Relaxed structures: Nb2TiSiC4

Shear strain was applied to Nb2TiSiC4 between [1-100] and [0001]. The strain is the decrease of the right angle between them, in hundredths of a radian. Indices refer to the conventional cell of the ordered crystal (P3m1). Only the atoms relaxed in the strained cells.

Nb2TiSiC4 (P3m1), relaxed in OFR2 (VASP):
{"group": "P3m1", "cell": {"a": 3.33, "c": 10.715}, "sites": [["C", "1a", 0, 0, 0.7652], ["C", "1b", "1/3", "2/3", 0.502], ["C", "1b", "1/3", "2/3", 0.9864], ["C", "1c", "2/3", "1/3", 0.24], ["Nb", "1b", "1/3", "2/3", 0.6961], ["Nb", "1c", "2/3", "1/3", 0.4332], ["Si", "1a", 0, 0, 0.9427], ["Ti", "1b", "1/3", "2/3", 0.1863]]}

Nb2TiSiC4 (P3m1), +1.5% shear strain between [1-100] and [0001], relaxed in r2SCAN (our DFT code):
{"group": "Cm", "cell": {"a": 5.776, "b": 3.335, "c": 10.742, "beta": 90.86}, "sites": [["C", "2a", 0.168, 0.5, 0.9859], ["C", "2a", 0.1682, 0.5, 0.5022], ["C", "2a", 0.3341, 0, 0.2403], ["C", "2a", 0.4989, 0.5, 0.7657], ["Nb", "2a", 0.1638, 0.5, 0.6964], ["Nb", "2a", 0.3332, 0, 0.4336], ["Si", "2a", 0.0004, 0, 0.9418], ["Ti", "2a", 0.1667, 0.5, 0.1859]]}

Nb2TiSiC4 (P3m1), +1.5% shear strain between [1-100] and [0001], relaxed in PBEsol (our DFT code):
{"group": "Cm", "cell": {"a": 5.777, "b": 3.335, "c": 10.536, "beta": 90.86}, "sites": [["C", "2a", 0.1673, 0.5, 0.9838], ["C", "2a", 0.1689, 0.5, 0.5009], ["C", "2a", 0.3341, 0, 0.2389], ["C", "2a", 0.4987, 0.5, 0.764], ["Nb", "2a", 0.1638, 0.5, 0.6984], ["Nb", "2a", 0.3339, 0, 0.4342], ["Si", "2a", 0.4998, 0.5, 0.9438], ["Ti", "2a", 0.1667, 0.5, 0.188]]}

Nb2TiSiC4 (P3m1), +1.5% shear strain between [1-100] and [0001], relaxed in OFR2 (VASP):
{"group": "Cm", "cell": {"a": 5.767, "b": 3.329, "c": 10.719, "beta": 90.86}, "sites": [["C", "2a", 0.1677, 0.5, 0.9865], ["C", "2a", 0.1686, 0.5, 0.5021], ["C", "2a", 0.3342, 0, 0.24], ["C", "2a", 0.4988, 0.5, 0.7653], ["Nb", "2a", 0.1637, 0.5, 0.696], ["Nb", "2a", 0.3336, 0, 0.4332], ["Si", "2a", 0, 0, 0.9427], ["Ti", "2a", 0.1668, 0.5, 0.1862]]}

Nb2TiSiC4 (P3m1), +1.5% shear strain between [1-100] and [0001], relaxed in HSE06 (our DFT code):
{"group": "Cm", "cell": {"a": 5.776, "b": 3.335, "c": 10.603, "beta": 90.86}, "sites": [["C", "2a", 0.168, 0.5, 0.4996], ["C", "2a", 0.1681, 0.5, 0.9866], ["C", "2a", 0.3343, 0, 0.2398], ["C", "2a", 0.4988, 0.5, 0.7642], ["Nb", "2a", 0.1635, 0.5, 0.6961], ["Nb", "2a", 0.3331, 0, 0.4356], ["Si", "2a", 0.0005, 0, 0.9422], ["Ti", "2a", 0.1671, 0.5, 0.1879]]}

Nb2TiSiC4 (P3m1), +3% shear strain between [1-100] and [0001], relaxed in r2SCAN (our DFT code):
{"group": "Cm", "cell": {"a": 5.776, "b": 3.335, "c": 10.743, "beta": 91.72}, "sites": [["C", "2a", 0.1694, 0.5, 0.5023], ["C", "2a", 0.1695, 0.5, 0.9859], ["C", "2a", 0.3345, 0, 0.2403], ["C", "2a", 0.4983, 0.5, 0.7657], ["Nb", "2a", 0.1614, 0.5, 0.6964], ["Nb", "2a", 0.3329, 0, 0.4336], ["Si", "2a", 0.001, 0, 0.9418], ["Ti", "2a", 0.1665, 0.5, 0.1858]]}

Nb2TiSiC4 (P3m1), +3% shear strain between [1-100] and [0001], relaxed in PBEsol (our DFT code):
{"group": "Cm", "cell": {"a": 5.777, "b": 3.335, "c": 10.537, "beta": 91.72}, "sites": [["C", "2a", 0.1685, 0.5, 0.9838], ["C", "2a", 0.1704, 0.5, 0.501], ["C", "2a", 0.3346, 0, 0.2389], ["C", "2a", 0.498, 0.5, 0.764], ["Nb", "2a", 0.1614, 0.5, 0.6983], ["Nb", "2a", 0.3339, 0, 0.4342], ["Si", "2a", 0.0001, 0, 0.9438], ["Ti", "2a", 0.1664, 0.5, 0.1879]]}

Nb2TiSiC4 (P3m1), +3% shear strain between [1-100] and [0001], relaxed in OFR2 (VASP):
{"group": "Cm", "cell": {"a": 5.767, "b": 3.329, "c": 10.72, "beta": 91.72}, "sites": [["C", "2a", 0.169, 0.5, 0.9865], ["C", "2a", 0.17, 0.5, 0.5022], ["C", "2a", 0.3347, 0, 0.24], ["C", "2a", 0.4981, 0.5, 0.7653], ["Nb", "2a", 0.1612, 0.5, 0.696], ["Nb", "2a", 0.3335, 0, 0.4332], ["Si", "2a", 0.0003, 0, 0.9427], ["Ti", "2a", 0.1665, 0.5, 0.1861]]}

Nb2TiSiC4 (P3m1), +3% shear strain between [1-100] and [0001], relaxed in HSE06 (our DFT code):
{"group": "Cm", "cell": {"a": 5.776, "b": 3.335, "c": 10.604, "beta": 91.72}, "sites": [["C", "2a", 0.1693, 0.5, 0.4998], ["C", "2a", 0.1695, 0.5, 0.9865], ["C", "2a", 0.3341, 0, 0.2398], ["C", "2a", 0.4984, 0.5, 0.7641], ["Nb", "2a", 0.1614, 0.5, 0.6962], ["Nb", "2a", 0.333, 0, 0.4356], ["Si", "2a", 0.0012, 0, 0.9421], ["Ti", "2a", 0.1665, 0.5, 0.1878]]}

Nb2TiSiC4 (P3m1), +4.5% shear strain between [1-100] and [0001], relaxed in r2SCAN (our DFT code):
{"group": "Cm", "cell": {"a": 5.777, "b": 3.335, "c": 10.744, "beta": 92.58}, "sites": [["C", "2a", 0.17, 0.5, 0.5025], ["C", "2a", 0.1713, 0.5, 0.9859], ["C", "2a", 0.3345, 0, 0.2404], ["C", "2a", 0.498, 0.5, 0.7657], ["Nb", "2a", 0.1595, 0.5, 0.6964], ["Nb", "2a", 0.3322, 0, 0.4336], ["Si", "2a", 0.002, 0, 0.9418], ["Ti", "2a", 0.1659, 0.5, 0.1856]]}

Nb2TiSiC4 (P3m1), +4.5% shear strain between [1-100] and [0001], relaxed in PBEsol (our DFT code):
{"group": "Cm", "cell": {"a": 5.778, "b": 3.335, "c": 10.539, "beta": 92.58}, "sites": [["C", "2a", 0.1701, 0.5, 0.9839], ["C", "2a", 0.1712, 0.5, 0.5012], ["C", "2a", 0.3346, 0, 0.2389], ["C", "2a", 0.4977, 0.5, 0.7641], ["Nb", "2a", 0.1597, 0.5, 0.6983], ["Nb", "2a", 0.3334, 0, 0.4341], ["Si", "2a", 0.0009, 0, 0.9438], ["Ti", "2a", 0.1658, 0.5, 0.1877]]}

Nb2TiSiC4 (P3m1), +4.5% shear strain between [1-100] and [0001], relaxed in OFR2 (VASP):
{"group": "Cm", "cell": {"a": 5.768, "b": 3.329, "c": 10.721, "beta": 92.58}, "sites": [["C", "2a", 0.1705, 0.5, 0.9864], ["C", "2a", 0.1709, 0.5, 0.5023], ["C", "2a", 0.3349, 0, 0.2401], ["C", "2a", 0.4978, 0.5, 0.7653], ["Nb", "2a", 0.1593, 0.5, 0.696], ["Nb", "2a", 0.3329, 0, 0.4332], ["Si", "2a", 0.001, 0, 0.9427], ["Ti", "2a", 0.166, 0.5, 0.186]]}

Nb2TiSiC4 (P3m1), +4.5% shear strain between [1-100] and [0001], relaxed in HSE06 (our DFT code):
{"group": "Cm", "cell": {"a": 5.777, "b": 3.335, "c": 10.605, "beta": 92.58}, "sites": [["C", "2a", 0.1696, 0.5, 0.4999], ["C", "2a", 0.1713, 0.5, 0.9865], ["C", "2a", 0.3334, 0, 0.2398], ["C", "2a", 0.4989, 0.5, 0.7642], ["Nb", "2a", 0.1604, 0.5, 0.6962], ["Nb", "2a", 0.3321, 0, 0.4357], ["Si", "2a", 0.0022, 0, 0.9421], ["Ti", "2a", 0.1653, 0.5, 0.1877]]}
